Relaxed structures: CsAlO2

In CsAlO2, one Al atom in 8 was replaced by Zn or Ge. All runs used one cell of 32 atoms, in which the atoms and the lattice relaxed.

CsAlO2 (Fd-3m), relaxed in LDA (VASP):
{"group": "Fd-3m", "origin": 2, "cell": {"a": 8.045}, "sites": [["Al", "8b", 0.125, 0.125, 0.625], ["Cs", "8a", 0.125, 0.125, 0.125], ["O", "16d", 0, 0, 0.5]]}

Zn substituting for Al in CsAlO2 (Fd-3m), 1 in 8, spin-polarized, relaxed in LDA (VASP):
32
Lattice="0.0077 -8.0546 -0.008 0.0214 0.008 8.0735 -8.0357 0.0077 -0.0214" pbc="T T T"
Cs -0.014 -7.931 0.018
Al -0.096 -4.074 0.078
O -2.926 -7.13 0.892
O -5.22 -0.821 0.871
O -7.155 -2.932 0.964
O -1.117 -4.953 1.194
Al -6.035 -1.972 1.907
Cs -5.883 -6.016 2.039
Cs -2.045 -1.947 1.975
Al -2.027 -6.18 2.058
O -4.841 -3.063 2.56
O -0.917 -7.233 2.921
O -3.137 -5.522 3.229
O -6.899 -1.119 3.173
Cs -7.998 -3.956 3.908
Zn -3.993 -3.987 3.98
Al -7.921 0.005 4.046
Cs -4.107 -0.152 4.124
O -2.687 -2.847 4.734
O -6.924 -6.877 4.889
O -5.238 -4.577 5.285
O -0.812 -0.864 5.284
Cs -1.987 -6.033 5.881
Al -1.924 -1.986 6.047
Al -6.032 -5.928 6.06
Cs -6.129 -2.061 6.203
O -4.866 -6.937 6.888
O -1.06 -3.129 7.049
O -3.099 -1.117 7.007
O -7.125 -5.2 7.234
Al -4.007 -8.026 7.957
Cs -3.887 -4.06 8.019

Ge substituting for Al in CsAlO2 (Fd-3m), 1 in 8, spin-polarized, relaxed in LDA (VASP):
{"group": "P-43m", "cell": {"a": 8.113}, "sites": [["Al", "3d", 0, 0, 0.5], ["Al", "4e", 0.2448, 0.2448, 0.7552], ["Cs", "1a", 0, 0, 0], ["Cs", "3c", 0, 0.5, 0.5], ["Cs", "4e", 0.2469, 0.2469, 0.2469], ["Ge", "1b", 0.5, 0.5, 0.5], ["O", "4e", 0.3695, 0.3695, 0.6305], ["O", "12i", 0.1225, 0.1225, 0.6278]]}
